Relaxed structures: Hf3NbS8

A uniaxial stress strained Hf3NbS8 along [010]. Positive strain is tensile. Indices refer to the conventional cell of the ordered crystal (P2/m). On the hexagonal axes of the simpler crystal in which Nb and Hf aren't told apart, [010] is of the type <11-20>. The atoms and the rest of the lattice relaxed, so that the only stress is the imposed one.

Hf3NbS8 (P2/m), -1.5% uniaxial strain along [010], relaxed in r2SCAN+D3(BJ) (VASP):
{"group": "P2/m", "cell": {"a": 6.187, "b": 3.496, "c": 11.749, "beta": 90.48}, "sites": [["Hf", "1c", 0, 0, 0.5], ["Hf", "1e", 0.5, 0.5, 0], ["Hf", "1h", 0.5, 0.5, 0.5], ["Nb", "1a", 0, 0, 0], ["S", "2m", 0.3275, 0, 0.125], ["S", "2m", 0.3336, 0, 0.6253], ["S", "2n", 0.1622, 0.5, 0.8756], ["S", "2n", 0.1664, 0.5, 0.3748]]}

Hf3NbS8 (P2/m), -1.5% uniaxial strain along [010], relaxed in PBE+D3(BJ) (VASP):
{"group": "P2/m", "cell": {"a": 6.132, "b": 3.468, "c": 11.511, "beta": 90.45}, "sites": [["Hf", "1c", 0, 0, 0.5], ["Hf", "1e", 0.5, 0.5, 0], ["Hf", "1h", 0.5, 0.5, 0.5], ["Nb", "1a", 0, 0, 0], ["S", "2m", 0.3267, 0, 0.1295], ["S", "2m", 0.3334, 0, 0.6301], ["S", "2n", 0.1613, 0.5, 0.8711], ["S", "2n", 0.1665, 0.5, 0.37]]}

Hf3NbS8 (P2/m), +1.5% uniaxial strain along [010], relaxed in r2SCAN+D3(BJ) (VASP):
{"group": "P2/m", "cell": {"a": 6.154, "b": 3.603, "c": 11.69, "beta": 90.16}, "sites": [["Hf", "1c", 0, 0, 0.5], ["Hf", "1e", 0.5, 0.5, 0], ["Hf", "1h", 0.5, 0.5, 0.5], ["Nb", "1a", 0, 0, 0], ["S", "2m", 0.3278, 0, 0.8759], ["S", "2m", 0.3337, 0, 0.3757], ["S", "2n", 0.1621, 0.5, 0.1234], ["S", "2n", 0.1662, 0.5, 0.6242]]}

Hf3NbS8 (P2/m), +1.5% uniaxial strain along [010], relaxed in PBE+D3(BJ) (VASP):
{"group": "P2/m", "cell": {"a": 6.099, "b": 3.573, "c": 11.462, "beta": 90.19}, "sites": [["Hf", "1c", 0, 0, 0.5], ["Hf", "1e", 0.5, 0.5, 0], ["Hf", "1h", 0.5, 0.5, 0.5], ["Nb", "1a", 0, 0, 0], ["S", "2m", 0.3271, 0, 0.8715], ["S", "2m", 0.3337, 0, 0.371], ["S", "2n", 0.1611, 0.5, 0.1278], ["S", "2n", 0.1661, 0.5, 0.6289]]}

Hf3NbS8 (P2/m), +3% uniaxial strain along [010], relaxed in r2SCAN+D3(BJ) (VASP):
{"group": "P2/m", "cell": {"a": 6.136, "b": 3.656, "c": 11.655, "beta": 90.54}, "sites": [["Hf", "1c", 0, 0, 0.5], ["Hf", "1e", 0.5, 0.5, 0], ["Hf", "1h", 0.5, 0.5, 0.5], ["Nb", "1a", 0, 0, 0], ["S", "2m", 0.3277, 0, 0.8764], ["S", "2m", 0.3336, 0, 0.3762], ["S", "2n", 0.1621, 0.5, 0.1229], ["S", "2n", 0.1664, 0.5, 0.6237]]}

Hf3NbS8 (P2/m), +3% uniaxial strain along [010], relaxed in PBE+D3(BJ) (VASP):
{"group": "P2/m", "cell": {"a": 6.082, "b": 3.626, "c": 11.432, "beta": 90.55}, "sites": [["Hf", "1c", 0, 0, 0.5], ["Hf", "1e", 0.5, 0.5, 0], ["Hf", "1h", 0.5, 0.5, 0.5], ["Nb", "1a", 0, 0, 0], ["S", "2m", 0.3272, 0, 0.872], ["S", "2m", 0.3338, 0, 0.3715], ["S", "2n", 0.1611, 0.5, 0.1273], ["S", "2n", 0.1661, 0.5, 0.6284]]}

Hf3NbS8 (P2/m), +3% uniaxial strain along [010], other dimensions held, relaxed in r2SCAN+D3(BJ) (VASP):
{"group": "P2/m", "cell": {"a": 6.171, "b": 3.656, "c": 11.719, "beta": 90.17}, "sites": [["Hf", "1c", 0, 0, 0.5], ["Hf", "1e", 0.5, 0.5, 0], ["Hf", "1h", 0.5, 0.5, 0.5], ["Nb", "1a", 0, 0, 0], ["S", "2m", 0.3301, 0, 0.1227], ["S", "2m", 0.3359, 0, 0.6228], ["S", "2n", 0.1599, 0.5, 0.8781], ["S", "2n", 0.1641, 0.5, 0.3772]]}

Hf3NbS8 (P2/m), +3% uniaxial strain along [010], other dimensions held, relaxed in PBE+D3(BJ) (VASP):
{"group": "P2/m", "cell": {"a": 6.115, "b": 3.626, "c": 11.488, "beta": 90.12}, "sites": [["Hf", "1c", 0, 0, 0.5], ["Hf", "1e", 0.5, 0.5, 0], ["Hf", "1h", 0.5, 0.5, 0.5], ["Nb", "1a", 0, 0, 0], ["S", "2m", 0.3293, 0, 0.1271], ["S", "2m", 0.3359, 0, 0.6275], ["S", "2n", 0.1589, 0.5, 0.8737], ["S", "2n", 0.164, 0.5, 0.3725]]}
